Relaxed structures: SnTe

Biaxial strain was applied to SnTe in the (001) plane. Positive strain is tensile. The atoms and the rest of the lattice relaxed, so that the only stress is the imposed one.

SnTe (Fm-3m), relaxed in PBE (CP2K):
{"group": "Fm-3m", "cell": {"a": 6.446}, "sites": [["Sn", "4a", 0, 0, 0], ["Te", "4b", 0, 0, 0.5]]}

SnTe (Fm-3m), -1% biaxial strain in the (001) plane, relaxed in LDA (VASP):
{"group": "I4/mmm", "cell": {"a": 4.371, "c": 6.249}, "sites": [["Sn", "2a", 0, 0, 0], ["Te", "2b", 0, 0, 0.5]]}

SnTe (Fm-3m), -1% biaxial strain in the (001) plane, relaxed in LAK (VASP):
{"group": "I4/mmm", "cell": {"a": 4.578, "c": 6.552}, "sites": [["Sn", "2a", 0, 0, 0], ["Te", "2b", 0, 0, 0.5]]}

SnTe (Fm-3m), -1% biaxial strain in the (001) plane, relaxed in PBE (CP2K):
{"group": "I4/mmm", "cell": {"a": 4.513, "c": 6.449}, "sites": [["Sn", "2a", 0, 0, 0], ["Te", "2b", 0, 0, 0.5]]}

SnTe (Fm-3m), +1% biaxial strain in the (001) plane, relaxed in LDA (VASP):
{"group": "I4/mmm", "cell": {"a": 4.46, "c": 6.239}, "sites": [["Sn", "2a", 0, 0, 0], ["Te", "2b", 0, 0, 0.5]]}

SnTe (Fm-3m), +1% biaxial strain in the (001) plane, relaxed in LAK (VASP):
{"group": "I4/mmm", "cell": {"a": 4.671, "c": 6.53}, "sites": [["Sn", "2a", 0, 0, 0], ["Te", "2b", 0, 0, 0.5]]}

SnTe (Fm-3m), +1% biaxial strain in the (001) plane, relaxed in PBE (CP2K):
{"group": "I4/mmm", "cell": {"a": 4.604, "c": 6.442}, "sites": [["Sn", "2a", 0, 0, 0], ["Te", "2b", 0, 0, 0.5]]}

SnTe (Fm-3m), +2% biaxial strain in the (001) plane, relaxed in LDA (VASP):
{"group": "I4/mmm", "cell": {"a": 4.504, "c": 6.234}, "sites": [["Sn", "2a", 0, 0, 0], ["Te", "2b", 0, 0, 0.5]]}

SnTe (Fm-3m), +2% biaxial strain in the (001) plane, relaxed in LAK (VASP):
{"group": "I4/mmm", "cell": {"a": 4.717, "c": 6.52}, "sites": [["Sn", "2a", 0, 0, 0], ["Te", "2b", 0, 0, 0.5]]}

SnTe (Fm-3m), +2% biaxial strain in the (001) plane, relaxed in PBE (CP2K):
{"group": "I4/mmm", "cell": {"a": 4.649, "c": 6.438}, "sites": [["Sn", "2a", 0, 0, 0], ["Te", "2b", 0, 0, 0.5]]}

SnTe (Fm-3m), +2% biaxial strain in the (001) plane, other dimensions held, relaxed in LDA (VASP):
{"group": "I4/mmm", "cell": {"a": 4.504, "c": 6.245}, "sites": [["Sn", "2a", 0, 0, 0], ["Te", "2b", 0, 0, 0.5]]}

SnTe (Fm-3m), +2% biaxial strain in the (001) plane, other dimensions held, relaxed in LAK (VASP):
{"group": "I4/mmm", "cell": {"a": 4.717, "c": 6.54}, "sites": [["Sn", "2a", 0, 0, 0], ["Te", "2b", 0, 0, 0.5]]}

SnTe (Fm-3m), +2% biaxial strain in the (001) plane, other dimensions held, relaxed in PBE (CP2K):
{"group": "I4/mmm", "cell": {"a": 4.649, "c": 6.446}, "sites": [["Sn", "2a", 0, 0, 0], ["Te", "2b", 0, 0, 0.5]]}
